Relaxed structures: FeIrMn2

One point defect at a time was put into FeIrMn2: Ir-on-Fe antisite; Ir vacancy; Ir-on-Mn antisite. The perfect cell has 32 atoms. Its lattice was held, and the atoms relaxed.

A neutral Ir-on-Fe antisite in FeIrMn2 (Fm-3m), 32-atom cell, spin-polarized, relaxed in PBE (Quantum ESPRESSO):
{"group": "Fm-3m", "cell": {"a": 11.742}, "sites": [["Fe", "4b", 0, 0, 0.5], ["Fe", "24d", 0, 0.25, 0.25], ["Ir", "4a", 0, 0, 0], ["Ir", "8c", 0.25, 0.25, 0.25], ["Ir", "24e", 0, 0, 0.2493], ["Mn", "32f", 0.1244, 0.1244, 0.3756], ["Mn", "32f", 0.1278, 0.1278, 0.1278]]}

A neutral Ir vacancy in FeIrMn2 (Fm-3m), 32-atom cell, spin-polarized, relaxed in PBE (Quantum ESPRESSO):
{"group": "Fm-3m", "cell": {"a": 11.742}, "sites": [["Fe", "8c", 0.25, 0.25, 0.25], ["Fe", "24e", 0, 0, 0.2461], ["Ir", "4a", 0, 0, 0], ["Ir", "24d", 0, 0.25, 0.25], ["Mn", "32f", 0.1176, 0.1176, 0.3824], ["Mn", "32f", 0.1258, 0.1258, 0.1258]]}

A neutral Ir-on-Mn antisite in FeIrMn2 (Fm-3m), 32-atom cell, spin-polarized, relaxed in PBE (Quantum ESPRESSO):
{"group": "F-43m", "cell": {"a": 11.742}, "sites": [["Fe", "16e", 0.1253, 0.1253, 0.6253], ["Fe", "16e", 0.1256, 0.1256, 0.1256], ["Ir", "4d", 0.25, 0.25, 0.75], ["Ir", "16e", 0.1213, 0.1213, 0.8787], ["Ir", "16e", 0.1249, 0.1249, 0.3751], ["Mn", "4a", 0, 0, 0], ["Mn", "4b", 0, 0, 0.5], ["Mn", "4c", 0.25, 0.25, 0.25], ["Mn", "24f", 0, 0, 0.2501], ["Mn", "24g", 0.0001, 0.25, 0.75]]}
